Relaxed structures: Al4CO4

Biaxial strain was applied to Al4CO4 in the (001) plane. Positive strain is tensile. The atoms and the rest of the lattice relaxed, so that the only stress is the imposed one.

Al4CO4 (Cmc21), relaxed in MS-PBEl (VASP):
{"group": "Cmc2_1", "cell": {"a": 5.772, "b": 8.607, "c": 9.155}, "sites": [["Al", "4a", 0, 0.0626, 0.0008], ["Al", "4a", 0, 0.3983, 0.0807], ["Al", "8b", 0.2288, 0.3369, 0.7912], ["C", "4a", 0, 0.1954, 0.1756], ["O", "4a", 0, 0.1967, 0.8462], ["O", "4a", 0, 0.4423, 0.7014], ["O", "8b", 0.2445, 0.0646, 0.4669]]}

Al4CO4 (Cmc21), -0.5% biaxial strain in the (001) plane, relaxed in r2SCAN (our DFT code):
{"group": "Cmc2_1", "cell": {"a": 5.709, "b": 8.496, "c": 9.134}, "sites": [["Al", "4a", 0, 0.0619, 0.001], ["Al", "4a", 0, 0.3983, 0.0811], ["Al", "8b", 0.2291, 0.3359, 0.7913], ["C", "4a", 0, 0.1947, 0.1752], ["O", "4a", 0, 0.1945, 0.8456], ["O", "4a", 0, 0.4423, 0.7018], ["O", "8b", 0.2451, 0.0656, 0.4667]]}

Al4CO4 (Cmc21), -0.5% biaxial strain in the (001) plane, relaxed in PBEsol (our DFT code):
{"group": "Cmc2_1", "cell": {"a": 5.731, "b": 8.509, "c": 9.16}, "sites": [["Al", "4a", 0, 0.0618, 0.0014], ["Al", "4a", 0, 0.3978, 0.0805], ["Al", "8b", 0.2293, 0.3361, 0.7913], ["C", "4a", 0, 0.1944, 0.1753], ["O", "4a", 0, 0.1947, 0.8458], ["O", "4a", 0, 0.4423, 0.7015], ["O", "8b", 0.2448, 0.0658, 0.4668]]}

Al4CO4 (Cmc21), -0.5% biaxial strain in the (001) plane, relaxed in r2SCAN+D3(BJ)-ATM (our DFT code):
{"group": "Cmc2_1", "cell": {"a": 5.702, "b": 8.468, "c": 9.114}, "sites": [["Al", "4a", 0, 0.0613, 0.9988], ["Al", "4a", 0, 0.3982, 0.9188], ["Al", "8b", 0.2291, 0.3354, 0.2087], ["C", "4a", 0, 0.1945, 0.8247], ["O", "4a", 0, 0.1934, 0.1549], ["O", "4a", 0, 0.442, 0.2982], ["O", "8b", 0.2451, 0.0663, 0.5331]]}

Al4CO4 (Cmc21), -0.5% biaxial strain in the (001) plane, relaxed in MS-PBEl (VASP):
{"group": "Cmc2_1", "cell": {"a": 5.744, "b": 8.564, "c": 9.193}, "sites": [["Al", "4a", 0, 0.0626, 0.999], ["Al", "4a", 0, 0.3981, 0.9194], ["Al", "8b", 0.2291, 0.3369, 0.2086], ["C", "4a", 0, 0.1949, 0.8247], ["O", "4a", 0, 0.196, 0.1537], ["O", "4a", 0, 0.4428, 0.2984], ["O", "8b", 0.2447, 0.065, 0.5334]]}

Al4CO4 (Cmc21), -0.5% biaxial strain in the (001) plane, relaxed in LDA (CP2K):
{"group": "Cmc2_1", "cell": {"a": 5.676, "b": 8.399, "c": 9.052}, "sites": [["Al", "4a", 0, 0.061, 0.9979], ["Al", "4a", 0, 0.3973, 0.9189], ["Al", "8b", 0.2299, 0.3348, 0.209], ["C", "4a", 0, 0.1941, 0.8246], ["O", "4a", 0, 0.1932, 0.155], ["O", "4a", 0, 0.4415, 0.2987], ["O", "8b", 0.2448, 0.067, 0.533]]}

Al4CO4 (Cmc21), +0.5% biaxial strain in the (001) plane, relaxed in r2SCAN (our DFT code):
{"group": "Cmc2_1", "cell": {"a": 5.767, "b": 8.581, "c": 9.056}, "sites": [["Al", "4a", 0, 0.0619, 0.9994], ["Al", "4a", 0, 0.3988, 0.9187], ["Al", "8b", 0.2285, 0.3358, 0.209], ["C", "4a", 0, 0.1957, 0.8242], ["O", "4a", 0, 0.1958, 0.1546], ["O", "4a", 0, 0.4414, 0.2986], ["O", "8b", 0.2447, 0.0648, 0.5329]]}

Al4CO4 (Cmc21), +0.5% biaxial strain in the (001) plane, relaxed in PBEsol (our DFT code):
{"group": "Cmc2_1", "cell": {"a": 5.789, "b": 8.594, "c": 9.079}, "sites": [["Al", "4a", 0, 0.0618, 0.001], ["Al", "4a", 0, 0.3982, 0.0807], ["Al", "8b", 0.2287, 0.336, 0.791], ["C", "4a", 0, 0.1955, 0.1759], ["O", "4a", 0, 0.1961, 0.8456], ["O", "4a", 0, 0.4415, 0.701], ["O", "8b", 0.2443, 0.065, 0.4673]]}

Al4CO4 (Cmc21), +0.5% biaxial strain in the (001) plane, relaxed in r2SCAN+D3(BJ)-ATM (our DFT code):
{"group": "Cmc2_1", "cell": {"a": 5.76, "b": 8.553, "c": 9.034}, "sites": [["Al", "4a", 0, 0.0613, 0.0008], ["Al", "4a", 0, 0.3986, 0.0814], ["Al", "8b", 0.2285, 0.3352, 0.791], ["C", "4a", 0, 0.1955, 0.1759], ["O", "4a", 0, 0.1947, 0.8448], ["O", "4a", 0, 0.4411, 0.7013], ["O", "8b", 0.2447, 0.0654, 0.4673]]}

Al4CO4 (Cmc21), +0.5% biaxial strain in the (001) plane, relaxed in MS-PBEl (VASP):
{"group": "Cmc2_1", "cell": {"a": 5.801, "b": 8.65, "c": 9.117}, "sites": [["Al", "4a", 0, 0.0626, 0.9995], ["Al", "4a", 0, 0.3986, 0.9192], ["Al", "8b", 0.2285, 0.3368, 0.2089], ["C", "4a", 0, 0.1959, 0.8241], ["O", "4a", 0, 0.1974, 0.1539], ["O", "4a", 0, 0.4419, 0.2988], ["O", "8b", 0.2443, 0.0641, 0.5329]]}

Al4CO4 (Cmc21), +0.5% biaxial strain in the (001) plane, relaxed in LDA (CP2K):
{"group": "Cmc2_1", "cell": {"a": 5.733, "b": 8.484, "c": 8.973}, "sites": [["Al", "4a", 0, 0.061, 0.0016], ["Al", "4a", 0, 0.3977, 0.0813], ["Al", "8b", 0.2293, 0.3348, 0.7906], ["C", "4a", 0, 0.1951, 0.1759], ["O", "4a", 0, 0.1946, 0.8449], ["O", "4a", 0, 0.4407, 0.7009], ["O", "8b", 0.2444, 0.0661, 0.4675]]}

Al4CO4 (Cmc21), +1% biaxial strain in the (001) plane, relaxed in r2SCAN (our DFT code):
{"group": "Cmc2_1", "cell": {"a": 5.795, "b": 8.624, "c": 9.017}, "sites": [["Al", "4a", 0, 0.0619, 0.9997], ["Al", "4a", 0, 0.3991, 0.9186], ["Al", "8b", 0.2282, 0.3357, 0.2091], ["C", "4a", 0, 0.1962, 0.8239], ["O", "4a", 0, 0.1964, 0.1547], ["O", "4a", 0, 0.4409, 0.2988], ["O", "8b", 0.2445, 0.0644, 0.5326]]}

Al4CO4 (Cmc21), +1% biaxial strain in the (001) plane, relaxed in r2SCAN+D3(BJ)-ATM (our DFT code):
{"group": "Cmc2_1", "cell": {"a": 5.788, "b": 8.596, "c": 8.995}, "sites": [["Al", "4a", 0, 0.0612, 0.0005], ["Al", "4a", 0, 0.3989, 0.0816], ["Al", "8b", 0.2282, 0.3351, 0.7908], ["C", "4a", 0, 0.196, 0.1762], ["O", "4a", 0, 0.1953, 0.8447], ["O", "4a", 0, 0.4406, 0.7011], ["O", "8b", 0.2445, 0.065, 0.4676]]}

Al4CO4 (Cmc21), +1% biaxial strain in the (001) plane, relaxed in MS-PBEl (VASP):
{"group": "Cmc2_1", "cell": {"a": 5.83, "b": 8.693, "c": 9.079}, "sites": [["Al", "4a", 0, 0.0627, 0.0003], ["Al", "4a", 0, 0.3988, 0.0809], ["Al", "8b", 0.2282, 0.3368, 0.7909], ["C", "4a", 0, 0.1964, 0.1762], ["O", "4a", 0, 0.198, 0.846], ["O", "4a", 0, 0.4415, 0.701], ["O", "8b", 0.2441, 0.0637, 0.4673]]}

Al4CO4 (Cmc21), +1% biaxial strain in the (001) plane, relaxed in LDA (CP2K):
{"group": "Cmc2_1", "cell": {"a": 5.761, "b": 8.526, "c": 8.935}, "sites": [["Al", "4a", 0, 0.061, 0.9986], ["Al", "4a", 0, 0.3979, 0.9186], ["Al", "8b", 0.2289, 0.3348, 0.2096], ["C", "4a", 0, 0.1956, 0.8238], ["O", "4a", 0, 0.1953, 0.1552], ["O", "4a", 0, 0.4402, 0.2994], ["O", "8b", 0.2442, 0.0657, 0.5322]]}

Al4CO4 (Cmc21), +1% biaxial strain in the (001) plane, other dimensions held, relaxed in r2SCAN (our DFT code):
{"group": "Cmc2_1", "cell": {"a": 5.795, "b": 8.624, "c": 9.095}, "sites": [["Al", "4a", 0, 0.0626, 0.9997], ["Al", "4a", 0, 0.3992, 0.9191], ["Al", "8b", 0.2284, 0.3368, 0.2089], ["C", "4a", 0, 0.196, 0.824], ["O", "4a", 0, 0.1978, 0.1534], ["O", "4a", 0, 0.4416, 0.2987], ["O", "8b", 0.2448, 0.0637, 0.5332]]}

Al4CO4 (Cmc21), +1% biaxial strain in the (001) plane, other dimensions held, relaxed in PBEsol (our DFT code):
{"group": "Cmc2_1", "cell": {"a": 5.818, "b": 8.637, "c": 9.12}, "sites": [["Al", "4a", 0, 0.0626, 0.9993], ["Al", "4a", 0, 0.3985, 0.9197], ["Al", "8b", 0.2285, 0.3371, 0.209], ["C", "4a", 0, 0.1957, 0.824], ["O", "4a", 0, 0.1983, 0.1531], ["O", "4a", 0, 0.4418, 0.2991], ["O", "8b", 0.2444, 0.0638, 0.533]]}

Al4CO4 (Cmc21), +1% biaxial strain in the (001) plane, other dimensions held, relaxed in r2SCAN+D3(BJ)-ATM (our DFT code):
{"group": "Cmc2_1", "cell": {"a": 5.788, "b": 8.596, "c": 9.074}, "sites": [["Al", "4a", 0, 0.062, 0.0005], ["Al", "4a", 0, 0.399, 0.081], ["Al", "8b", 0.2283, 0.3362, 0.791], ["C", "4a", 0, 0.1958, 0.176], ["O", "4a", 0, 0.1967, 0.846], ["O", "4a", 0, 0.4413, 0.7012], ["O", "8b", 0.2448, 0.0643, 0.467]]}

Al4CO4 (Cmc21), +1% biaxial strain in the (001) plane, other dimensions held, relaxed in MS-PBEl (VASP):
{"group": "Cmc2_1", "cell": {"a": 5.83, "b": 8.693, "c": 9.155}, "sites": [["Al", "4a", 0, 0.0634, 0.0003], ["Al", "4a", 0, 0.3989, 0.0804], ["Al", "8b", 0.2283, 0.3378, 0.7911], ["C", "4a", 0, 0.1961, 0.1761], ["O", "4a", 0, 0.1993, 0.8472], ["O", "4a", 0, 0.4421, 0.7011], ["O", "8b", 0.2443, 0.063, 0.4668]]}

Al4CO4 (Cmc21), +1% biaxial strain in the (001) plane, other dimensions held, relaxed in LDA (CP2K):
{"group": "Cmc2_1", "cell": {"a": 5.761, "b": 8.526, "c": 9.012}, "sites": [["Al", "4a", 0, 0.0618, 0.9986], ["Al", "4a", 0, 0.398, 0.9192], ["Al", "8b", 0.2291, 0.3358, 0.2094], ["C", "4a", 0, 0.1954, 0.8239], ["O", "4a", 0, 0.1968, 0.1539], ["O", "4a", 0, 0.441, 0.2992], ["O", "8b", 0.2444, 0.0649, 0.5328]]}
